Relaxed structures: UNiGa

In UNiGa, every Ni atom was replaced by Co, Cu or Pt. Each began in the structure of UNiGa, and the atoms and the lattice relaxed within its symmetry.

UNiGa (P-62m), spin-polarized, relaxed in PBEsol (our DFT code):
{"group": "P-62m", "cell": {"a": 6.446, "c": 4.062}, "sites": [["Ga", "3f", 0, 0.2379, 0], ["Ni", "1b", 0, 0, 0.5], ["Ni", "2c", "1/3", "2/3", 0], ["U", "3g", 0, 0.5707, 0.5]]}

UNiGa (P-62m), spin-polarized, relaxed in GAM (VASP) (doubtful):
{"group": "P-62m", "cell": {"a": 6.749, "c": 4.126}, "sites": [["Ga", "3f", 0, 0.234, 0], ["Ni", "1b", 0, 0, 0.5], ["Ni", "2c", "1/3", "2/3", 0], ["U", "3g", 0, 0.5727, 0.5]]}

UNiGa (P-62m), spin-polarized, relaxed in r2SCAN (our DFT code) (doubtful):
{"group": "P-62m", "cell": {"a": 6.707, "c": 3.99}, "sites": [["Ga", "3f", 0, 0.2337, 0], ["Ni", "1b", 0, 0, 0.5], ["Ni", "2c", "1/3", "2/3", 0], ["U", "3g", 0, 0.5686, 0.5]]}

UNiGa (P-62m), spin-polarized, relaxed in HSE06 (our DFT code) (doubtful: it relaxed to a cell whose proportions differ from the given one's by over 8%):
{"group": "P-62m", "cell": {"a": 6.845, "c": 3.898}, "sites": [["Ga", "3f", 0, 0.2348, 0], ["Ni", "1b", 0, 0, 0.5], ["Ni", "2c", "1/3", "2/3", 0], ["U", "3g", 0, 0.5718, 0.5]]}

UCoGa (P-62m), spin-polarized, relaxed in GAM (VASP) (doubtful):
{"group": "P-62m", "cell": {"a": 6.664, "c": 4.09}, "sites": [["Co", "1b", 0, 0, 0.5], ["Co", "2c", "1/3", "2/3", 0], ["Ga", "3f", 0, 0.2346, 0], ["U", "3g", 0, 0.575, 0.5]]}

UCuGa (P-62m), spin-polarized, unstable to distortion according to a learned potential, relaxed in GAM (VASP) (doubtful):
{"group": "P-62m", "cell": {"a": 6.943, "c": 4.231}, "sites": [["Cu", "1b", 0, 0, 0.5], ["Cu", "2c", "1/3", "2/3", 0], ["Ga", "3f", 0, 0.235, 0], ["U", "3g", 0, 0.5746, 0.5]]}

UCuGa (P-62m), spin-polarized, unstable to distortion according to a learned potential, relaxed in r2SCAN (our DFT code):
{"group": "P-62m", "cell": {"a": 6.722, "c": 4.237}, "sites": [["Cu", "1b", 0, 0, 0.5], ["Cu", "2c", "1/3", "2/3", 0], ["Ga", "3f", 0, 0.2357, 0], ["U", "3g", 0, 0.5634, 0.5]]}

UCuGa (P-62m), spin-polarized, unstable to distortion according to a learned potential, relaxed in HSE06 (our DFT code) (doubtful: it relaxed to a cell whose proportions differ from the given one's by over 8%):
{"group": "P-62m", "cell": {"a": 6.959, "c": 4.069}, "sites": [["Cu", "1b", 0, 0, 0.5], ["Cu", "2c", "1/3", "2/3", 0], ["Ga", "3f", 0, 0.2369, 0], ["U", "3g", 0, 0.5727, 0.5]]}

UPtGa (P-62m), spin-polarized, relaxed in GAM (VASP) (doubtful):
{"group": "P-62m", "cell": {"a": 7.075, "c": 4.268}, "sites": [["Ga", "3f", 0, 0.2337, 0], ["Pt", "1b", 0, 0, 0.5], ["Pt", "2c", "1/3", "2/3", 0], ["U", "3g", 0, 0.5701, 0.5]]}

UPtGa (P-62m), spin-polarized, relaxed in HSE06 (our DFT code):
{"group": "P-62m", "cell": {"a": 7.157, "c": 4.019}, "sites": [["Ga", "3f", 0, 0.241, 0], ["Pt", "1b", 0, 0, 0.5], ["Pt", "2c", "1/3", "2/3", 0], ["U", "3g", 0, 0.5773, 0.5]]}
